Pb3GeO8 (R-3)

Pb3GeO8 was built from PbO2 (Pa-3) by replacing 25% of the Pb by Ge in an ordered pattern.

Method
Our DFT code relaxed the cell in r2SCAN, with our DFT code's soft PAW datasets, plane waves to 500 eV, Gaussian smearing of 0.02 eV. A copy was also relaxed with the hybrid HSE06 (our DFT code), PBEsol (our DFT code) and the hybrid HISS+SOC (our DFT code).

Computing times, on virtual CPUs of a shared AMD EPYC server
Method | k-points | One run
r2SCAN (our DFT code) | 5×5×5 | 27 s on 1 CPU
PBEsol (our DFT code) | 5×5×5 | 20 s on 1 CPU
r2SCAN (our DFT code, second run) | 5×5×5 | 18 s on 1 CPU
HSE06 (our DFT code) | 3×3×3 | 44 s on 1 CPU
HISS+SOC (our DFT code) | 3×3×3 | 3.5 min on 2 CPUs
HSE06 (VASP) | 3×3×3 | not given
One run is the wall time to compute the 12-atom cell from scratch, at fixed geometry with those k-points, plus any analysis of its bands, orbitals and charges, which differs between methods. Semilocal runs correct the energies, forces and stresses of HSE06 (our DFT code), HISS+SOC (our DFT code) and HSE06 (VASP) for a coarse k-mesh, and a single run's time leaves them out.

HISS is a doubly range-separated hybrid on PBE, with exact exchange only at middle range. The HSE06 k-mesh is coarse, which can put its gap about 0.1 eV off.

Structure
Trigonal, R-3 (No. 148, hexagonal axes), with a = 7.263 Å, c = 9.221 Å
O 6c (0, 0, 0.359), 18f (0.1940, 0.2509, 0.108)
Ge 3a (0, 0, 0)
Pb 9e (0, 1/2, 0)

Ge has 6 O at 1.93 Å; Pb has 6 O at 2.11 to 2.27 Å.

Properties
Property | Method and value
Band gap (eV) | r2SCAN gives 0.03, HSE06 gives 0.41, PBEsol gives 0.02, HISS+SOC gives 1.55
Formation energy (eV/atom) | r2SCAN gives −1.086, HSE06 gives −0.862, PBEsol gives −1.016
Volume per atom (Å³) | r2SCAN gives 11.70, HSE06 gives 11.46, PBEsol gives 11.79, HISS+SOC gives 11.12
Bulk modulus (GPa) | PBEsol gives 168
Harmonic-mean electron mass (m_e) | HSE06 gives 0.103, HISS+SOC gives 0.150
Harmonic-mean hole mass (m_e) | HSE06 gives 1.49
Shear modulus (GPa) | PBEsol gives 69
Debye temperature from elasticity (K) | PBEsol gives 392

Stability
At 0 K, r2SCAN finds no imaginary vibration at the zone centre, though the machine-learned potential MACE-MPA-0 finds it unstable, with imaginary vibration at the zone centre (down to 37i cm⁻¹).